Relaxed structures: Ba2SeF2

In Ba2SeF2, every Ba atom was replaced by Ca or Sr. Each began in the structure of Ba2SeF2, and the atoms and the lattice relaxed within its symmetry.

Ba2SeF2 (I4/mmm), relaxed in PBEsol (VASP):
{"group": "I4/mmm", "cell": {"a": 4.152, "c": 13.631}, "sites": [["Ba", "4e", 0, 0, 0.3648], ["F", "4d", 0, 0.5, 0.25], ["Se", "2a", 0, 0, 0]]}

Ba2SeF2 (I4/mmm), relaxed in vdW-DF-cx (Quantum ESPRESSO):
{"group": "I4/mmm", "cell": {"a": 4.162, "c": 13.67}, "sites": [["Ba", "4e", 0, 0, 0.3654], ["F", "4d", 0, 0.5, 0.25], ["Se", "2a", 0, 0, 0]]}

Ba2SeF2 (I4/mmm), relaxed in HSE06 (VASP):
{"group": "I4/mmm", "cell": {"a": 4.203, "c": 13.834}, "sites": [["Ba", "4e", 0, 0, 0.364], ["F", "4d", 0, 0.5, 0.25], ["Se", "2a", 0, 0, 0]]}

Ba2SeF2 (I4/mmm), relaxed in ωB97X (VASP):
{"group": "I4/mmm", "cell": {"a": 4.236, "c": 13.941}, "sites": [["Ba", "4e", 0, 0, 0.3636], ["F", "4d", 0, 0.5, 0.25], ["Se", "2a", 0, 0, 0]]}

Ba2SeF2 (I4/mmm), relaxed in LDA (SIESTA):
{"group": "I4/mmm", "cell": {"a": 4.125, "c": 13.502}, "sites": [["Ba", "4e", 0, 0, 0.3645], ["F", "4d", 0, 0.5, 0.25], ["Se", "2a", 0, 0, 0]]}

Ca2SeF2 (I4/mmm), relaxed in PBEsol (VASP):
{"group": "I4/mmm", "cell": {"a": 3.764, "c": 12.13}, "sites": [["Ca", "4e", 0, 0, 0.3592], ["F", "4d", 0, 0.5, 0.25], ["Se", "2a", 0, 0, 0]]}

Ca2SeF2 (I4/mmm), relaxed in vdW-DF-cx (Quantum ESPRESSO):
{"group": "I4/mmm", "cell": {"a": 3.768, "c": 12.127}, "sites": [["Ca", "4e", 0, 0, 0.3596], ["F", "4d", 0, 0.5, 0.25], ["Se", "2a", 0, 0, 0]]}

Ca2SeF2 (I4/mmm), relaxed in HSE06 (VASP):
{"group": "I4/mmm", "cell": {"a": 3.8, "c": 12.272}, "sites": [["Ca", "4e", 0, 0, 0.3588], ["F", "4d", 0, 0.5, 0.25], ["Se", "2a", 0, 0, 0]]}

Ca2SeF2 (I4/mmm), relaxed in ωB97X (VASP):
{"group": "I4/mmm", "cell": {"a": 3.808, "c": 12.323}, "sites": [["Ca", "4e", 0, 0, 0.3588], ["F", "4d", 0, 0.5, 0.25], ["Se", "2a", 0, 0, 0]]}

Ca2SeF2 (I4/mmm), relaxed in LDA (SIESTA):
{"group": "I4/mmm", "cell": {"a": 3.718, "c": 11.942}, "sites": [["Ca", "4e", 0, 0, 0.359], ["F", "4d", 0, 0.5, 0.25], ["Se", "2a", 0, 0, 0]]}

Sr2SeF2 (I4/mmm), relaxed in PBEsol (VASP):
{"group": "I4/mmm", "cell": {"a": 3.956, "c": 12.898}, "sites": [["F", "4d", 0, 0.5, 0.25], ["Se", "2a", 0, 0, 0], ["Sr", "4e", 0, 0, 0.3616]]}

Sr2SeF2 (I4/mmm), relaxed in vdW-DF-cx (Quantum ESPRESSO):
{"group": "I4/mmm", "cell": {"a": 3.956, "c": 12.877}, "sites": [["F", "4d", 0, 0.5, 0.25], ["Se", "2a", 0, 0, 0], ["Sr", "4e", 0, 0, 0.362]]}

Sr2SeF2 (I4/mmm), relaxed in HSE06 (VASP):
{"group": "I4/mmm", "cell": {"a": 3.994, "c": 13.042}, "sites": [["F", "4d", 0, 0.5, 0.25], ["Se", "2a", 0, 0, 0], ["Sr", "4e", 0, 0, 0.3611]]}

Sr2SeF2 (I4/mmm), relaxed in ωB97X (VASP):
{"group": "I4/mmm", "cell": {"a": 4.006, "c": 13.101}, "sites": [["F", "4d", 0, 0.5, 0.25], ["Se", "2a", 0, 0, 0], ["Sr", "4e", 0, 0, 0.3611]]}

Sr2SeF2 (I4/mmm), relaxed in LDA (SIESTA):
{"group": "I4/mmm", "cell": {"a": 3.914, "c": 12.736}, "sites": [["F", "4d", 0, 0.5, 0.25], ["Se", "2a", 0, 0, 0], ["Sr", "4e", 0, 0, 0.3615]]}

Sr2SeF2 (I4/mmm), held on the lattice of Ba2SeF2, relaxed in r2SCAN (VASP):
{"group": "I4/mmm", "cell": {"a": 4.206, "c": 13.78}, "sites": [["F", "4d", 0, 0.5, 0.25], ["Se", "2a", 0, 0, 0], ["Sr", "4e", 0, 0, 0.356]]}

Sr2SeF2 (I4/mmm), held on the lattice of Ba2SeF2, relaxed in PBEsol (VASP):
{"group": "I4/mmm", "cell": {"a": 4.152, "c": 13.631}, "sites": [["F", "4d", 0, 0.5, 0.25], ["Se", "2a", 0, 0, 0], ["Sr", "4e", 0, 0, 0.3567]]}

Sr2SeF2 (I4/mmm), held on the lattice of Ba2SeF2, relaxed in vdW-DF-cx (Quantum ESPRESSO):
{"group": "I4/mmm", "cell": {"a": 4.162, "c": 13.67}, "sites": [["F", "4d", 0, 0.5, 0.25], ["Se", "2a", 0, 0, 0], ["Sr", "4e", 0, 0, 0.3572]]}

Sr2SeF2 (I4/mmm), held on the lattice of Ba2SeF2, relaxed in HSE06 (VASP):
{"group": "I4/mmm", "cell": {"a": 4.202, "c": 13.834}, "sites": [["F", "4d", 0, 0.5, 0.25], ["Se", "2a", 0, 0, 0], ["Sr", "4e", 0, 0, 0.3563]]}

Sr2SeF2 (I4/mmm), held on the lattice of Ba2SeF2, relaxed in ωB97X (VASP):
{"group": "I4/mmm", "cell": {"a": 4.235, "c": 13.939}, "sites": [["F", "4d", 0, 0.5, 0.25], ["Se", "2a", 0, 0, 0], ["Sr", "4e", 0, 0, 0.3557]]}

Sr2SeF2 (I4/mmm), held on the lattice of Ba2SeF2, relaxed in LDA (SIESTA):
{"group": "I4/mmm", "cell": {"a": 4.125, "c": 13.503}, "sites": [["F", "4d", 0, 0.5, 0.25], ["Se", "2a", 0, 0, 0], ["Sr", "4e", 0, 0, 0.356]]}
